Cubic MnFeCoSi from first principles

This crystal was built from RuFeCoSi (F-43m; itself made from Co2FeSi by substitution) by replacing Ru by Mn.

VASP relaxed the cell in LDA, with PBE PAW potentials (Si, Mn_pv, Fe, Co), a 500 eV cutoff, Gaussian smearing of 0.1 eV. A copy was also relaxed with the machine-learned potential MACE-MPA-0.

Computing times, on virtual CPUs of a shared server
Method | k-points | One run
LDA (VASP) | 12×12×12 | 2 min on 1 CPU
MACE-MPA-0 | n/a | under 1 s on 1 CPU
One run is the wall time to compute the 4-atom cell from scratch, at fixed geometry with those k-points, plus any analysis of its bands, orbitals and charges, which differs between methods.

The formation energy's elemental references include antiferromagnetic fcc Mn. Bulk MnFeCoSi was computed with parallel spins. At its relaxed geometry under LDA, one antiparallel start ends about 25 meV per magnetic atom higher, and no other order was tried.

{"space_group": "F-43m (No. 216)", "abc_angstrom": [5.485, 5.485, 5.485], "angles": [90, 90, 90], "sites": [["Si", "4b", 0, 0, 0.5], ["Fe", "4a", 0, 0, 0], ["Co", "4d", 0.25, 0.25, 0.75], ["Mn", "4c", 0.25, 0.25, 0.25]]}

At 0 K, MACE-MPA-0 finds no imaginary vibration in a supercell of 32 atoms.

Property | LDA | MACE-MPA-0
Formation energy (eV/atom) | −0.355 | −0.317
Spin moment per atom (μB) | 0.90 | n/a
Volume per atom (Å³) | 10.32 | 10.99
Bulk modulus (GPa) | n/a | 159

It has no band gap in LDA, and the states at the Fermi level are mainly Mn d, Fe d and Co d.

The measured lattice constant a is 5.658 Å at 295 K (Bainsla et al., 2014; the middle of 3 reports), while LDA gives 5.485 Å. The measured volume per atom is 11.3 Å³ (Alijani Zamani, 2011; one of 2 reports), while LDA gives 10.32 Å³. The measured saturation moment per atom is 0.925 μB at 3 K (Bainsla et al., 2015; the middle of 5 reports; it includes the orbital moment), while LDA gives 0.90 μB.